Trigonal Ag2Ni3P from first principles

Ag2Ni3P was modelled from Mg2Ni3P (R-3m) by replacing Mg by Ag.

How was it computed?
VASP relaxed the cell in PBE, with PBE PAW potentials (P, Ni, Ag), a 450 eV cutoff, Gaussian smearing of 0.1 eV. A copy was also relaxed with the machine-learned potential PET-OMat-S.

Computing times, on virtual CPUs of a shared server
Method | k-points | One run
PBE (VASP) | 9×9×9 | 3.1 min on 1 CPU
PET-OMat-S | n/a | under 1 s on 1 CPU
One run is the wall time to compute the 6-atom cell from scratch, at fixed geometry with those k-points, plus any analysis of its bands, orbitals and charges, which differs between methods.

The density of states is a broadened average over interpolated bands, and can be 20% or more from the value at the Fermi level itself. The properties listed below are for a state with no moment on Ni. The formation energy's elemental references include orthorhombic P.

Where are the atoms?
Trigonal, R-3m (No. 166, hexagonal axes), with a = 5.052 Å, c = 10.741 Å
Ag 6c (0, 0, 0.3756)
P 3a (0, 0, 0)
Ni 9d (0, 1/2, 1/2)

What does the calculation predict?
Property | Method and value
Formation energy (eV/atom) | PBE gives −0.120, PET-OMat-S gives −0.112
Volume per atom (Å³) | PBE gives 13.19, PET-OMat-S gives 13.12
Bulk modulus (GPa) | PET-OMat-S gives 148
Density of states at E_F (states/eV per atom) | PBE gives 0.70

It has no band gap in PBE, and the states at the Fermi level are mainly Ni d.

What is known of its stability?
At 0 K, PET-OMat-S finds no imaginary vibration in a supercell of 48 atoms.